Relaxed structures: SrZrN2

Hydrostatic pressure was applied to SrZrN2. The atoms and the lattice relaxed at each pressure.

SrZrN2 (I-42d), relaxed in HSE06 (VASP):
{"group": "I-42d", "cell": {"a": 5.792, "c": 8.504}, "sites": [["N", "8d", 0.1787, 0.75, 0.625], ["Sr", "4a", 0, 0, 0], ["Zr", "4b", 0, 0, 0.5]]}

SrZrN2 (I-42d), relaxed in PBEsol (GPAW):
{"group": "I-42d", "cell": {"a": 5.789, "c": 8.281}, "sites": [["N", "8d", 0.1812, 0.75, 0.625], ["Sr", "4a", 0, 0, 0], ["Zr", "4b", 0, 0, 0.5]]}

SrZrN2 (I-42d), relaxed in r2SCAN-L (VASP):
{"group": "I-42d", "cell": {"a": 5.814, "c": 8.455}, "sites": [["N", "8d", 0.1812, 0.75, 0.625], ["Sr", "4a", 0, 0, 0], ["Zr", "4b", 0, 0, 0.5]]}

SrZrN2 (I-42d), at 1.5 GPa, relaxed in HSE06 (VASP):
{"group": "I-42d", "cell": {"a": 5.804, "c": 8.289}, "sites": [["N", "8d", 0.1805, 0.75, 0.625], ["Sr", "4a", 0, 0, 0], ["Zr", "4b", 0, 0, 0.5]]}

SrZrN2 (I-42d), at 1.5 GPa, relaxed in PBEsol (GPAW):
{"group": "I-42d", "cell": {"a": 5.799, "c": 8.076}, "sites": [["N", "8d", 0.1829, 0.75, 0.625], ["Sr", "4a", 0, 0, 0], ["Zr", "4b", 0, 0, 0.5]]}

SrZrN2 (I-42d), at 1.5 GPa, relaxed in r2SCAN (VASP):
{"group": "I-42d", "cell": {"a": 5.836, "c": 8.224}, "sites": [["N", "8d", 0.1816, 0.75, 0.625], ["Sr", "4a", 0, 0, 0], ["Zr", "4b", 0, 0, 0.5]]}

SrZrN2 (I-42d), at 1.5 GPa, relaxed in r2SCAN-L (VASP):
{"group": "I-42d", "cell": {"a": 5.826, "c": 8.243}, "sites": [["N", "8d", 0.1828, 0.75, 0.625], ["Sr", "4a", 0, 0, 0], ["Zr", "4b", 0, 0, 0.5]]}

SrZrN2 (I-42d), at 3 GPa, relaxed in HSE06 (VASP):
{"group": "I-42d", "cell": {"a": 5.811, "c": 8.106}, "sites": [["N", "8d", 0.1821, 0.75, 0.625], ["Sr", "4a", 0, 0, 0], ["Zr", "4b", 0, 0, 0.5]]}

SrZrN2 (I-42d), at 3 GPa, relaxed in PBEsol (GPAW):
{"group": "I-42d", "cell": {"a": 5.804, "c": 7.903}, "sites": [["N", "8d", 0.1845, 0.75, 0.625], ["Sr", "4a", 0, 0, 0], ["Zr", "4b", 0, 0, 0.5]]}

SrZrN2 (I-42d), at 3 GPa, relaxed in r2SCAN (VASP):
{"group": "I-42d", "cell": {"a": 5.841, "c": 8.048}, "sites": [["N", "8d", 0.1831, 0.75, 0.625], ["Sr", "4a", 0, 0, 0], ["Zr", "4b", 0, 0, 0.5]]}

SrZrN2 (I-42d), at 3 GPa, relaxed in r2SCAN-L (VASP):
{"group": "I-42d", "cell": {"a": 5.833, "c": 8.059}, "sites": [["N", "8d", 0.1844, 0.75, 0.625], ["Sr", "4a", 0, 0, 0], ["Zr", "4b", 0, 0, 0.5]]}

SrZrN2 (I-42d), at 4.5 GPa, relaxed in HSE06 (VASP):
{"group": "I-42d", "cell": {"a": 5.815, "c": 7.945}, "sites": [["N", "8d", 0.1835, 0.75, 0.625], ["Sr", "4a", 0, 0, 0], ["Zr", "4b", 0, 0, 0.5]]}

SrZrN2 (I-42d), at 4.5 GPa, relaxed in PBEsol (GPAW):
{"group": "I-42d", "cell": {"a": 5.805, "c": 7.753}, "sites": [["N", "8d", 0.1859, 0.75, 0.625], ["Sr", "4a", 0, 0, 0], ["Zr", "4b", 0, 0, 0.5]]}

SrZrN2 (I-42d), at 4.5 GPa, relaxed in r2SCAN (VASP):
{"group": "I-42d", "cell": {"a": 5.843, "c": 7.897}, "sites": [["N", "8d", 0.1846, 0.75, 0.625], ["Sr", "4a", 0, 0, 0], ["Zr", "4b", 0, 0, 0.5]]}

SrZrN2 (I-42d), at 4.5 GPa, relaxed in r2SCAN-L (VASP):
{"group": "I-42d", "cell": {"a": 5.837, "c": 7.894}, "sites": [["N", "8d", 0.1858, 0.75, 0.625], ["Sr", "4a", 0, 0, 0], ["Zr", "4b", 0, 0, 0.5]]}

SrZrN2 (I-42d), at 6 GPa, relaxed in HSE06 (VASP):
{"group": "I-42d", "cell": {"a": 5.815, "c": 7.809}, "sites": [["N", "8d", 0.1849, 0.75, 0.625], ["Sr", "4a", 0, 0, 0], ["Zr", "4b", 0, 0, 0.5]]}

SrZrN2 (I-42d), at 6 GPa, relaxed in PBEsol (GPAW):
{"group": "I-42d", "cell": {"a": 5.803, "c": 7.63}, "sites": [["N", "8d", 0.1872, 0.75, 0.625], ["Sr", "4a", 0, 0, 0], ["Zr", "4b", 0, 0, 0.5]]}

SrZrN2 (I-42d), at 6 GPa, relaxed in r2SCAN (VASP):
{"group": "I-42d", "cell": {"a": 5.846, "c": 7.752}, "sites": [["N", "8d", 0.1859, 0.75, 0.625], ["Sr", "4a", 0, 0, 0], ["Zr", "4b", 0, 0, 0.5]]}

SrZrN2 (I-42d), at 6 GPa, relaxed in r2SCAN-L (VASP):
{"group": "I-42d", "cell": {"a": 5.838, "c": 7.754}, "sites": [["N", "8d", 0.1871, 0.75, 0.625], ["Sr", "4a", 0, 0, 0], ["Zr", "4b", 0, 0, 0.5]]}
